Relaxed structures: Mo2S2SeTe

In Mo2S2SeTe, one Se atom in 4 was replaced by P, Br or Sb. All runs used one cell of 24 atoms, in which the atoms and the lattice relaxed.

Mo2S2SeTe (P3m1), relaxed in r2SCAN+D3(BJ) (VASP):
{"group": "P3m1", "cell": {"a": 3.289, "c": 12.955}, "sites": [["Mo", "1a", 0, 0, 0.2715], ["Mo", "1c", "2/3", "1/3", 0.7353], ["S", "1a", 0, 0, 0.6192], ["S", "1c", "2/3", "1/3", 0.3861], ["Se", "1a", 0, 0, 0.8644], ["Te", "1c", "2/3", "1/3", 0.1236]]}

P substituting for Se in Mo2S2SeTe (P3m1), 1 in 4, relaxed in r2SCAN+D3(BJ) (VASP):
{"group": "P3m1", "cell": {"a": 6.59, "c": 12.711}, "sites": [["Mo", "1a", 0, 0, 0.7285], ["Mo", "1b", "1/3", "2/3", 0.2628], ["Mo", "3d", 0.3289, 0.1645, 0.264], ["Mo", "3d", 0.5002, 0.0004, 0.7284], ["P", "1a", 0, 0, 0.1418], ["S", "1a", 0, 0, 0.3825], ["S", "1b", "1/3", "2/3", 0.6132], ["S", "3d", 0.0029, 0.5014, 0.3795], ["S", "3d", 0.3334, 0.1667, 0.6131], ["Se", "3d", 0.5003, 0.0007, 0.1323], ["Te", "1b", "1/3", "2/3", 0.8792], ["Te", "3d", 0.3327, 0.1663, 0.88]]}

P substituting for Se in Mo2S2SeTe (P3m1), 1 in 4, relaxed in PBE+D3(BJ) (VASP):
{"group": "P3m1", "cell": {"a": 6.537, "c": 12.423}, "sites": [["Mo", "1a", 0, 0, 0.7293], ["Mo", "1b", "1/3", "2/3", 0.2619], ["Mo", "3d", 0.3293, 0.1647, 0.2626], ["Mo", "3d", 0.5003, 0.0007, 0.7293], ["P", "1a", 0, 0, 0.1351], ["S", "1a", 0, 0, 0.3844], ["S", "1b", "1/3", "2/3", 0.6109], ["S", "3d", 0.0023, 0.5012, 0.382], ["S", "3d", 0.3334, 0.1667, 0.6106], ["Se", "3d", 0.5003, 0.0005, 0.1267], ["Te", "1b", "1/3", "2/3", 0.8851], ["Te", "3d", 0.3322, 0.1661, 0.8866]]}

Br substituting for Se in Mo2S2SeTe (P3m1), 1 in 4, relaxed in r2SCAN+D3(BJ) (VASP):
{"group": "P3m1", "cell": {"a": 6.6, "c": 12.967}, "sites": [["Br", "1a", 0, 0, 0.1267], ["Mo", "1a", 0, 0, 0.7282], ["Mo", "1b", "1/3", "2/3", 0.2661], ["Mo", "3d", 0.0001, 0.5, 0.7282], ["Mo", "3d", 0.3408, 0.1704, 0.2663], ["S", "1a", 0, 0, 0.378], ["S", "1b", "1/3", "2/3", 0.6139], ["S", "3d", 0.3333, 0.1666, 0.614], ["S", "3d", 0.5013, 0.0026, 0.3822], ["Se", "3d", 0.0005, 0.5002, 0.1374], ["Te", "1b", "1/3", "2/3", 0.8758], ["Te", "3d", 0.3335, 0.1668, 0.8756]]}

Br substituting for Se in Mo2S2SeTe (P3m1), 1 in 4, relaxed in PBE+D3(BJ) (VASP):
{"group": "P3m1", "cell": {"a": 6.534, "c": 12.689}, "sites": [["Br", "1a", 0, 0, 0.1219], ["Mo", "1a", 0, 0, 0.7288], ["Mo", "1b", "1/3", "2/3", 0.2655], ["Mo", "3d", 0.0003, 0.5002, 0.7286], ["Mo", "3d", 0.3373, 0.1687, 0.2655], ["S", "1a", 0, 0, 0.3824], ["S", "1b", "1/3", "2/3", 0.6107], ["S", "3d", 0.3332, 0.1666, 0.611], ["S", "3d", 0.5016, 0.0033, 0.385], ["Se", "3d", 0.001, 0.5005, 0.1315], ["Te", "1b", "1/3", "2/3", 0.8817], ["Te", "3d", 0.3338, 0.1669, 0.8814]]}

Sb substituting for Se in Mo2S2SeTe (P3m1), 1 in 4, relaxed in r2SCAN+D3(BJ) (VASP):
{"group": "P3m1", "cell": {"a": 6.619, "c": 12.909}, "sites": [["Mo", "1a", 0, 0, 0.7264], ["Mo", "1b", "1/3", "2/3", 0.2689], ["Mo", "3d", 0.0002, 0.5001, 0.7248], ["Mo", "3d", 0.3367, 0.1684, 0.271], ["S", "1a", 0, 0, 0.3811], ["S", "1b", "1/3", "2/3", 0.6118], ["S", "3d", 0.0034, 0.5017, 0.3841], ["S", "3d", 0.3324, 0.1662, 0.6121], ["Sb", "1a", 0, 0, 0.1201], ["Se", "3d", 0.5004, 0.0007, 0.14], ["Te", "1b", "1/3", "2/3", 0.8739], ["Te", "3d", 0.3351, 0.1676, 0.8739]]}

Sb substituting for Se in Mo2S2SeTe (P3m1), 1 in 4, relaxed in PBE+D3(BJ) (VASP):
{"group": "P3m1", "cell": {"a": 6.565, "c": 12.617}, "sites": [["Mo", "1a", 0, 0, 0.7279], ["Mo", "1b", "1/3", "2/3", 0.2673], ["Mo", "3d", 0.0005, 0.5003, 0.7259], ["Mo", "3d", 0.3368, 0.1684, 0.2695], ["S", "1a", 0, 0, 0.3834], ["S", "1b", "1/3", "2/3", 0.6096], ["S", "3d", 0.0032, 0.5016, 0.3862], ["S", "3d", 0.3322, 0.1661, 0.61], ["Sb", "1a", 0, 0, 0.1137], ["Se", "3d", 0.5003, 0.0007, 0.1338], ["Te", "1b", "1/3", "2/3", 0.8807], ["Te", "3d", 0.3356, 0.1678, 0.8805]]}
